Relaxed structures: LaCu2SnSb

Films of LaCu2SnSb with (110) faces were cut to different thicknesses. Each has the bulk's composition, and bare surfaces. Indices refer to the conventional cell of the ordered crystal (Cmme). On the tetragonal axes of the simpler crystal in which Cu and Sn aren't told apart, (110) is of the type {100}. The in-plane lattice was held at the bulk's, and all atoms relaxed.

LaCu2SnSb (P4/nmm), relaxed in PBEsol:
{"group": "P4/nmm", "origin": 2, "cell": {"a": 4.429, "c": 10.625}, "sites": [["Cu", "2a", 0.25, 0.75, 0], ["Cu", "2c", 0.25, 0.25, 0.366], ["La", "2c", 0.25, 0.25, 0.7564], ["Sb", "2c", 0.25, 0.25, 0.1309], ["Sn", "2b", 0.25, 0.75, 0.5]]}

The (110) surface of LaCu2SnSb (P4/nmm), 4.4 Å film, relaxed in r2SCAN:
10
Lattice="10.7479 0 0 0 4.4758 0 0 0 15.2118" pbc="T T F"
Sn 5.356 2.244 6.109
Sb 9.155 0.006 6.412
Cu 6.554 0.006 6.646
La 3.032 0.006 6.729
Cu 10.406 2.244 7.097
Cu 0.341 0.006 8.115
La 7.716 2.244 8.483
Cu 4.194 2.244 8.566
Sb 1.593 2.244 8.8
Sn 5.392 0.006 9.103

The (110) surface of LaCu2SnSb (P4/nmm), 4.4 Å film, relaxed in PBEsol:
10
Lattice="10.6253 0 0 0 4.4289 0 0 0 15.2118" pbc="T T F"
Sn 5.282 2.22 6.116
Sb 9.05 0.006 6.396
La 2.985 0.006 6.746
Cu 6.48 0.006 6.66
Cu 10.295 2.22 7.092
Cu 0.33 0.006 8.12
La 7.641 2.22 8.466
Cu 4.145 2.221 8.552
Sb 1.575 2.22 8.816
Sn 5.343 0.006 9.096

The (110) surface of LaCu2SnSb (P4/nmm), 6.6 Å film, relaxed in r2SCAN:
15
Lattice="10.7479 0 0 0 4.4758 0 0 0 17.4236" pbc="T T F"
Sn 5.314 2.246 6.188
Sb 9.4 0.008 6.323
Cu 6.782 0.008 6.494
La 2.779 0.008 6.628
Cu 10.512 2.246 6.967
Sn 5.456 0.008 8.712
Cu 10.555 0.008 8.712
Sb 1.632 2.246 8.712
Cu 4.18 2.246 8.712
La 7.992 2.246 8.712
Cu 10.512 2.246 10.457
La 2.779 0.008 10.796
Cu 6.782 0.008 10.93
Sb 9.4 0.008 11.101
Sn 5.314 2.246 11.235

The (110) surface of LaCu2SnSb (P4/nmm), 6.6 Å film, relaxed in PBEsol:
15
Lattice="10.6253 0 0 0 4.4289 0 0 0 17.4236" pbc="T T F"
Sn 5.245 2.222 6.218
Sb 9.298 0.008 6.335
Cu 6.715 0.008 6.52
La 2.705 0.008 6.647
Cu 10.422 2.223 6.929
Sn 5.382 0.008 8.712
Cu 10.484 0.008 8.712
Sb 1.591 2.222 8.712
Cu 4.108 2.222 8.712
La 7.921 2.222 8.712
Cu 10.422 2.222 10.495
La 2.705 0.008 10.776
Cu 6.715 0.008 10.904
Sb 9.298 0.008 11.089
Sn 5.245 2.222 11.205

The (110) surface of LaCu2SnSb (P4/nmm), 8.8 Å film, relaxed in r2SCAN:
20
Lattice="10.7479 0 0 0 4.4758 0 0 0 19.6354" pbc="T T F"
Sb 9.494 0.01 6.202
Sn 5.27 2.248 6.306
Cu 6.89 0.01 6.506
La 2.546 0.01 6.748
Cu 10.581 2.248 6.918
La 8.043 2.248 8.537
Sn 5.356 0.01 8.58
Cu 10.679 0.01 8.558
Cu 4.022 2.248 8.762
Sb 1.489 2.248 8.881
Sb 9.259 0.01 10.754
Cu 6.726 0.01 10.874
La 2.705 0.01 11.098
Cu 0.069 2.248 11.078
Sn 5.392 2.248 11.056
Cu 0.167 0.01 12.718
La 8.202 2.248 12.888
Cu 3.858 2.248 13.13
Sn 5.478 0.01 13.329
Sb 1.254 2.248 13.434

The (110) surface of LaCu2SnSb (P4/nmm), 8.8 Å film, relaxed in PBEsol:
20
Lattice="10.6253 0 0 0 4.4289 0 0 0 19.6354" pbc="T T F"
Sb 9.364 0.01 6.216
Sn 5.207 2.224 6.295
Cu 6.781 0.01 6.525
La 2.535 0.01 6.754
Cu 10.477 2.224 6.913
Cu 10.574 0.01 8.547
Sn 5.305 0.01 8.621
La 7.956 2.224 8.565
Cu 3.963 2.224 8.726
Sb 1.45 2.224 8.895
Sb 9.176 0.01 10.74
Cu 6.663 0.01 10.909
Sn 5.32 2.224 11.014
La 2.67 0.01 11.07
Cu 0.051 2.224 11.088
Cu 0.149 0.01 12.723
La 8.091 2.224 12.881
Cu 3.844 2.224 13.11
Sn 5.418 0.01 13.34
Sb 1.262 2.224 13.419
